Relaxed structures: VHf2Se6

In VHf2Se6, a fraction x of the Se atoms was replaced by S. Every composition used one cell of 9 atoms with 6 of these sites, and the atoms and the lattice relaxed.

VHf2Se4S2 (C2/m), spin-polarized, relaxed in r2SCAN+rVV10:
{"group": "C2/m", "cell": {"a": 6.239, "b": 10.884, "c": 6.048, "beta": 91.18}, "sites": [["Hf", "4g", 0, 0.337, 0], ["S", "4i", 0.1867, 0.5, 0.2286], ["Se", "8j", 0.1642, 0.162, 0.2595], ["V", "2a", 0, 0, 0]]}

VHf2Se4S2 (C2/m), spin-polarized, relaxed in rVV10:
{"group": "C2/m", "cell": {"a": 6.296, "b": 10.986, "c": 6.035, "beta": 91.45}, "sites": [["Hf", "4g", 0, 0.3375, 0], ["S", "4i", 0.188, 0.5, 0.2324], ["Se", "8j", 0.1641, 0.1612, 0.2649], ["V", "2a", 0, 0, 0]]}

VHf2Se2S4 (C2/m), spin-polarized, relaxed in r2SCAN+rVV10:
{"group": "C2/m", "cell": {"a": 6.214, "b": 10.68, "c": 5.937, "beta": 90.12}, "sites": [["Hf", "4g", 0, 0.3294, 0], ["S", "8j", 0.1616, 0.1584, 0.7633], ["Se", "4i", 0.1765, 0.5, 0.733], ["V", "2a", 0, 0, 0]]}

VHf2Se2S4 (C2/m), spin-polarized, relaxed in rVV10:
{"group": "C2/m", "cell": {"a": 6.267, "b": 10.775, "c": 5.921, "beta": 90.24}, "sites": [["Hf", "4g", 0, 0.3291, 0], ["S", "8j", 0.1609, 0.1581, 0.7594], ["Se", "4i", 0.1785, 0.5, 0.7274], ["V", "2a", 0, 0, 0]]}

VHf2S6 (P-31m), spin-polarized, relaxed in rVV10:
{"group": "P-31m", "cell": {"a": 6.172, "c": 5.769}, "sites": [["Hf", "2c", "1/3", "2/3", 0], ["S", "6k", 0, 0.3182, 0.2504], ["V", "1a", 0, 0, 0]]}
